BaSrCa3O5 (Cm)

BaSrCa3O5 was derived from BaSr4O5 (C2/m) by replacing 75% of the Sr by Ca in an ordered pattern.

We optimised the atoms and lattice with plane-wave r2SCAN in our DFT code, keeping the symmetry. We then ran the hybrid HSE06 (VASP) on the result. For comparison we relaxed it with PBEsol (our DFT code).

Computing times, on virtual CPUs of a shared AMD EPYC server
Method | k-points | One run
r2SCAN (our DFT code) | 7×7×7 | 2.8 min on 1 CPU
PBEsol (our DFT code) | 7×7×7 | 1.8 min on 1 CPU
r2SCAN+D3(BJ) (our DFT code) | 7×7×7 | 98 s on 1 CPU
HSE06 (VASP) | 4×4×4 | not given
One run is the wall time to compute the 10-atom cell from scratch, at fixed geometry with those k-points, plus any analysis of its bands, orbitals and charges, which differs between methods.

A static permittivity above about 25 can be sensitive to the pseudopotential for Ba. Programs then differ by 10 to 40%, and two that agree can share an error.

The crystal is monoclinic (Cm). Its primitive cell in JSON:
{"lattice_angstrom": [[0.0, -3.525, 0.0], [-5.9305, 1.7625, -0.0097], [-1.618, 1.7625, -7.6242]], "species": ["O", "O", "O", "O", "O", "Ca", "Ca", "Ca", "Sr", "Ba"], "fractional": [[0.9951, 0.4863, 0.5039], [0.7973, 0.9018, 0.6927], [0.2141, 0.1158, 0.3123], [0.6073, 0.334, 0.8806], [0.3831, 0.6604, 0.1057], [0.8037, 0.4001, 0.2073], [0.1972, 0.5954, 0.799], [0.4004, 0.2079, 0.5928], [0.6019, 0.7955, 0.4082], [0.0001, 0.0028, 0.9973]]}

Band gap (eV): r2SCAN gives 3.53, HSE06 gives 4.55, PBEsol gives 2.97
Formation energy (eV/atom): r2SCAN gives −3.008, PBEsol gives −2.845
Volume per atom (Å³): r2SCAN gives 15.93, PBEsol gives 15.61
Mean static permittivity: r2SCAN gives 25.2, PBEsol gives 29.9

In r2SCAN the gap is indirect; the valence edge is mainly O p; the conduction edge is mainly Ba d and Ca d.

At 0 K, r2SCAN finds no imaginary vibration at the zone centre. Its r2SCAN energy of mixing from BaSr4O5 and BaCa4O5 in the C2/m structure is +12 meV/atom.